Relaxed structures: Li5NCl2

In Li5NCl2, one N atom in 4 was replaced by C or O. All runs used one cell of 32 atoms, in which the atoms and the lattice relaxed.

Li5NCl2 (R-3m), relaxed in PBEsol (VASP):
{"group": "R-3m", "cell": {"a": 3.605, "c": 28.361}, "sites": [["Cl", "6c", 0, 0, 0.218], ["Li", "3b", 0, 0, 0.5], ["Li", "6c", 0, 0, 0.0672], ["Li", "6c", 0, 0, 0.3248], ["N", "3a", 0, 0, 0]]}

C substituting for N in Li5NCl2 (R-3m), 1 in 4, spin-polarized, relaxed in PBEsol (VASP):
{"group": "R-3m", "cell": {"a": 7.25, "c": 28.626}, "sites": [["C", "3a", 0, 0, 0], ["Cl", "6c", 0, 0, 0.2186], ["Cl", "18h", 0.0023, 0.5011, 0.217], ["Li", "3b", 0, 0, 0.5], ["Li", "6c", 0, 0, 0.0714], ["Li", "6c", 0, 0, 0.3222], ["Li", "9d", 0, 0.5, 0.5], ["Li", "18h", 0.0002, 0.5001, 0.9327], ["Li", "18h", 0.0073, 0.5037, 0.3232], ["N", "9e", 0, 0.5, 0]]}

O substituting for N in Li5NCl2 (R-3m), 1 in 4, spin-polarized, relaxed in PBEsol (VASP):
{"group": "R-3m", "cell": {"a": 7.209, "c": 28.409}, "sites": [["Cl", "6c", 0, 0, 0.2172], ["Cl", "18h", 0.0013, 0.5007, 0.7807], ["Li", "3b", 0, 0, 0.5], ["Li", "6c", 0, 0, 0.0666], ["Li", "6c", 0, 0, 0.3207], ["Li", "9d", 0, 0.5, 0.5], ["Li", "18h", 0.0014, 0.5007, 0.9321], ["Li", "18h", 0.0101, 0.5051, 0.3223], ["N", "9e", 0, 0.5, 0], ["O", "3a", 0, 0, 0]]}
